Relaxed structures: Ti2SiMoC4

Biaxial strain was applied to Ti2SiMoC4 in the (0001) plane. Positive strain is tensile. Indices refer to the conventional cell of the ordered crystal (P3m1). The atoms and the rest of the lattice relaxed, so that the only stress is the imposed one.

Ti2SiMoC4 (P3m1), relaxed in r2SCAN (VASP):
{"group": "P3m1", "cell": {"a": 3.231, "c": 21.844}, "sites": [["C", "1a", 0, 0, 0.3719], ["C", "1a", 0, 0, 0.8749], ["C", "1b", "1/3", "2/3", 0.0011], ["C", "1b", "1/3", "2/3", 0.2577], ["C", "1b", "1/3", "2/3", 0.5049], ["C", "1b", "1/3", "2/3", 0.7468], ["C", "1c", "2/3", "1/3", 0.1305], ["C", "1c", "2/3", "1/3", 0.6179], ["Mo", "1a", 0, 0, 0.4669], ["Mo", "1a", 0, 0, 0.964], ["Si", "1b", "1/3", "2/3", 0.3433], ["Si", "1b", "1/3", "2/3", 0.595], ["Ti", "1b", "1/3", "2/3", 0.0977], ["Ti", "1b", "1/3", "2/3", 0.8409], ["Ti", "1c", "2/3", "1/3", 0.2229], ["Ti", "1c", "2/3", "1/3", 0.7155]]}

Ti2SiMoC4 (P3m1), relaxed in PBEsol (VASP):
{"group": "P3m1", "cell": {"a": 3.21, "c": 21.747}, "sites": [["C", "1a", 0, 0, 0.3722], ["C", "1a", 0, 0, 0.8747], ["C", "1b", "1/3", "2/3", 0.0012], ["C", "1b", "1/3", "2/3", 0.2572], ["C", "1b", "1/3", "2/3", 0.5052], ["C", "1b", "1/3", "2/3", 0.747], ["C", "1c", "2/3", "1/3", 0.1302], ["C", "1c", "2/3", "1/3", 0.6185], ["Mo", "1a", 0, 0, 0.4667], ["Mo", "1a", 0, 0, 0.9638], ["Si", "1b", "1/3", "2/3", 0.3433], ["Si", "1b", "1/3", "2/3", 0.5958], ["Ti", "1b", "1/3", "2/3", 0.0974], ["Ti", "1b", "1/3", "2/3", 0.8407], ["Ti", "1c", "2/3", "1/3", 0.2222], ["Ti", "1c", "2/3", "1/3", 0.7158]]}

Ti2SiMoC4 (P3m1), -1% biaxial strain in the (0001) plane, relaxed in r2SCAN (VASP):
{"group": "P3m1", "cell": {"a": 3.198, "c": 22.018}, "sites": [["C", "1a", 0, 0, 0.3722], ["C", "1a", 0, 0, 0.875], ["C", "1b", "1/3", "2/3", 0.0019], ["C", "1b", "1/3", "2/3", 0.2587], ["C", "1b", "1/3", "2/3", 0.5052], ["C", "1b", "1/3", "2/3", 0.7465], ["C", "1c", "2/3", "1/3", 0.1313], ["C", "1c", "2/3", "1/3", 0.6174], ["Mo", "1a", 0, 0, 0.4666], ["Mo", "1a", 0, 0, 0.9636], ["Si", "1b", "1/3", "2/3", 0.3437], ["Si", "1b", "1/3", "2/3", 0.5945], ["Ti", "1b", "1/3", "2/3", 0.0977], ["Ti", "1b", "1/3", "2/3", 0.84], ["Ti", "1c", "2/3", "1/3", 0.2231], ["Ti", "1c", "2/3", "1/3", 0.7145]]}

Ti2SiMoC4 (P3m1), -1% biaxial strain in the (0001) plane, relaxed in PBEsol (VASP):
{"group": "P3m1", "cell": {"a": 3.178, "c": 21.935}, "sites": [["C", "1a", 0, 0, 0.3725], ["C", "1a", 0, 0, 0.8748], ["C", "1b", "1/3", "2/3", 0.002], ["C", "1b", "1/3", "2/3", 0.2583], ["C", "1b", "1/3", "2/3", 0.5054], ["C", "1b", "1/3", "2/3", 0.7468], ["C", "1c", "2/3", "1/3", 0.131], ["C", "1c", "2/3", "1/3", 0.6181], ["Mo", "1a", 0, 0, 0.4664], ["Mo", "1a", 0, 0, 0.9633], ["Si", "1b", "1/3", "2/3", 0.3437], ["Si", "1b", "1/3", "2/3", 0.5952], ["Ti", "1b", "1/3", "2/3", 0.0973], ["Ti", "1b", "1/3", "2/3", 0.8398], ["Ti", "1c", "2/3", "1/3", 0.2224], ["Ti", "1c", "2/3", "1/3", 0.7148]]}

Ti2SiMoC4 (P3m1), -2% biaxial strain in the (0001) plane, relaxed in r2SCAN (VASP):
{"group": "P3m1", "cell": {"a": 3.166, "c": 22.185}, "sites": [["C", "1a", 0, 0, 0.3723], ["C", "1a", 0, 0, 0.8751], ["C", "1b", "1/3", "2/3", 0.0027], ["C", "1b", "1/3", "2/3", 0.2597], ["C", "1b", "1/3", "2/3", 0.5055], ["C", "1b", "1/3", "2/3", 0.7464], ["C", "1c", "2/3", "1/3", 0.1321], ["C", "1c", "2/3", "1/3", 0.6171], ["Mo", "1a", 0, 0, 0.4662], ["Mo", "1a", 0, 0, 0.9633], ["Si", "1b", "1/3", "2/3", 0.344], ["Si", "1b", "1/3", "2/3", 0.5941], ["Ti", "1b", "1/3", "2/3", 0.0976], ["Ti", "1b", "1/3", "2/3", 0.8392], ["Ti", "1c", "2/3", "1/3", 0.2233], ["Ti", "1c", "2/3", "1/3", 0.7136]]}

Ti2SiMoC4 (P3m1), -2% biaxial strain in the (0001) plane, relaxed in PBEsol (VASP):
{"group": "P3m1", "cell": {"a": 3.146, "c": 22.113}, "sites": [["C", "1a", 0, 0, 0.3727], ["C", "1a", 0, 0, 0.875], ["C", "1b", "1/3", "2/3", 0.0028], ["C", "1b", "1/3", "2/3", 0.2593], ["C", "1b", "1/3", "2/3", 0.5057], ["C", "1b", "1/3", "2/3", 0.7467], ["C", "1c", "2/3", "1/3", 0.1319], ["C", "1c", "2/3", "1/3", 0.6177], ["Mo", "1a", 0, 0, 0.466], ["Mo", "1a", 0, 0, 0.963], ["Si", "1b", "1/3", "2/3", 0.3439], ["Si", "1b", "1/3", "2/3", 0.5947], ["Ti", "1b", "1/3", "2/3", 0.0972], ["Ti", "1b", "1/3", "2/3", 0.839], ["Ti", "1c", "2/3", "1/3", 0.2226], ["Ti", "1c", "2/3", "1/3", 0.7138]]}

Ti2SiMoC4 (P3m1), -3% biaxial strain in the (0001) plane, relaxed in r2SCAN (VASP):
{"group": "P3m1", "cell": {"a": 3.134, "c": 22.347}, "sites": [["C", "1a", 0, 0, 0.3724], ["C", "1a", 0, 0, 0.8753], ["C", "1b", "1/3", "2/3", 0.0034], ["C", "1b", "1/3", "2/3", 0.2605], ["C", "1b", "1/3", "2/3", 0.5057], ["C", "1b", "1/3", "2/3", 0.7463], ["C", "1c", "2/3", "1/3", 0.1328], ["C", "1c", "2/3", "1/3", 0.6167], ["Mo", "1a", 0, 0, 0.4658], ["Mo", "1a", 0, 0, 0.963], ["Si", "1b", "1/3", "2/3", 0.3441], ["Si", "1b", "1/3", "2/3", 0.5937], ["Ti", "1b", "1/3", "2/3", 0.0975], ["Ti", "1b", "1/3", "2/3", 0.8385], ["Ti", "1c", "2/3", "1/3", 0.2234], ["Ti", "1c", "2/3", "1/3", 0.7128]]}

Ti2SiMoC4 (P3m1), -3% biaxial strain in the (0001) plane, relaxed in PBEsol (VASP):
{"group": "P3m1", "cell": {"a": 3.114, "c": 22.285}, "sites": [["C", "1a", 0, 0, 0.3728], ["C", "1a", 0, 0, 0.8752], ["C", "1b", "1/3", "2/3", 0.0037], ["C", "1b", "1/3", "2/3", 0.2602], ["C", "1b", "1/3", "2/3", 0.506], ["C", "1b", "1/3", "2/3", 0.7466], ["C", "1c", "2/3", "1/3", 0.1326], ["C", "1c", "2/3", "1/3", 0.6174], ["Mo", "1a", 0, 0, 0.4656], ["Mo", "1a", 0, 0, 0.9626], ["Si", "1b", "1/3", "2/3", 0.3441], ["Si", "1b", "1/3", "2/3", 0.5942], ["Ti", "1b", "1/3", "2/3", 0.0971], ["Ti", "1b", "1/3", "2/3", 0.8382], ["Ti", "1c", "2/3", "1/3", 0.2227], ["Ti", "1c", "2/3", "1/3", 0.7128]]}

Ti2SiMoC4 (P3m1), -3% biaxial strain in the (0001) plane, other dimensions held, relaxed in r2SCAN (VASP):
{"group": "P3m1", "cell": {"a": 3.134, "c": 21.843}, "sites": [["C", "1a", 0, 0, 0.3722], ["C", "1a", 0, 0, 0.8746], ["C", "1b", "1/3", "2/3", 0.0032], ["C", "1b", "1/3", "2/3", 0.2597], ["C", "1b", "1/3", "2/3", 0.5061], ["C", "1b", "1/3", "2/3", 0.746], ["C", "1c", "2/3", "1/3", 0.1322], ["C", "1c", "2/3", "1/3", 0.6171], ["Mo", "1a", 0, 0, 0.4664], ["Mo", "1a", 0, 0, 0.9633], ["Si", "1b", "1/3", "2/3", 0.3441], ["Si", "1b", "1/3", "2/3", 0.5945], ["Ti", "1b", "1/3", "2/3", 0.0977], ["Ti", "1b", "1/3", "2/3", 0.8387], ["Ti", "1c", "2/3", "1/3", 0.2233], ["Ti", "1c", "2/3", "1/3", 0.7132]]}

Ti2SiMoC4 (P3m1), -3% biaxial strain in the (0001) plane, other dimensions held, relaxed in PBEsol (VASP):
{"group": "P3m1", "cell": {"a": 3.114, "c": 21.748}, "sites": [["C", "1a", 0, 0, 0.3725], ["C", "1a", 0, 0, 0.8744], ["C", "1b", "1/3", "2/3", 0.0033], ["C", "1b", "1/3", "2/3", 0.2592], ["C", "1b", "1/3", "2/3", 0.5064], ["C", "1b", "1/3", "2/3", 0.7462], ["C", "1c", "2/3", "1/3", 0.1319], ["C", "1c", "2/3", "1/3", 0.6177], ["Mo", "1a", 0, 0, 0.4662], ["Mo", "1a", 0, 0, 0.963], ["Si", "1b", "1/3", "2/3", 0.344], ["Si", "1b", "1/3", "2/3", 0.5952], ["Ti", "1b", "1/3", "2/3", 0.0973], ["Ti", "1b", "1/3", "2/3", 0.8384], ["Ti", "1c", "2/3", "1/3", 0.2226], ["Ti", "1c", "2/3", "1/3", 0.7134]]}
